Crystal record: CsInSeTe (Fmmm)

This crystal was built from KAlSeTe (Fmmm; itself made from NaAlTe2 by substitution) by replacing K by Cs, then replacing Al by In.

How was it computed?
VASP relaxed the cell in PBE, with PBE PAW potentials (Se, In_d, Te, Cs_sv), a 450 eV cutoff, Gaussian smearing of 0.02 eV. That geometry also served for the hybrid HSE06@PBE (GPAW). A copy was also relaxed with the machine-learned potential PET-OMAD-S.

Computing times, on virtual CPUs of a shared server
Method | k-points | One run
PBE (VASP) | 5×5×5 | not given
mBJ (VASP) | 5×5×5 | not given
HSE06@PBE (GPAW) | 3×3×3 | 4.7 min on 4 CPUs
PET-OMAD-S | n/a | under 1 s on 1 CPU
One run is the wall time to compute the 8-atom cell from scratch, at fixed geometry with those k-points, plus any analysis of its bands, orbitals and charges, which differs between methods.

The HSE06@PBE k-mesh misses a band edge, which was reached by a step of 0.10 eV along the PBE bands. Spin-orbit coupling is left out of the properties listed below, though the crystal holds Te. In PBE, the conduction edge lies off the points of symmetry and was only roughly located, which at times puts the electron mass 10% or more off.

Where are the atoms?
data_CsInSeTe
_symmetry_space_group_name_H-M 'Fmmm'
_symmetry_Int_Tables_number 69
_cell_length_a 7.457
_cell_length_b 12.469
_cell_length_c 13.334
_cell_angle_alpha 90
_cell_angle_beta 90
_cell_angle_gamma 90
loop_
_atom_site_label
_atom_site_fract_x
_atom_site_fract_y
_atom_site_fract_z
In1 0.2604 0 0
Cs1 0.25 0.25 0.25
Se1 0 0 0.3518
Te1 0 0.1689 0

What does the calculation predict?
Property | Method and value
Band gap (eV) | PBE gives 1.46, HSE06@PBE gives 2.17
Formation energy (eV/atom) | PBE gives −0.816, PET-OMAD-S gives −0.802
Volume per atom (Å³) | PBE gives 38.74, PET-OMAD-S gives 35.16
Bulk modulus (GPa) | PET-OMAD-S gives 18
Harmonic-mean electron mass (m_e) | PBE gives 0.412
Harmonic-mean hole mass (m_e) | PBE gives 0.57

In PBE the gap is indirect; the valence edge is mainly Te p and Se p. mBJ in the program VASP disagrees on the harmonic-mean hole mass, giving 0.79 m_e.

What is known of its stability?
At 0 K, PET-OMAD-S finds no imaginary vibration in a supercell of 64 atoms.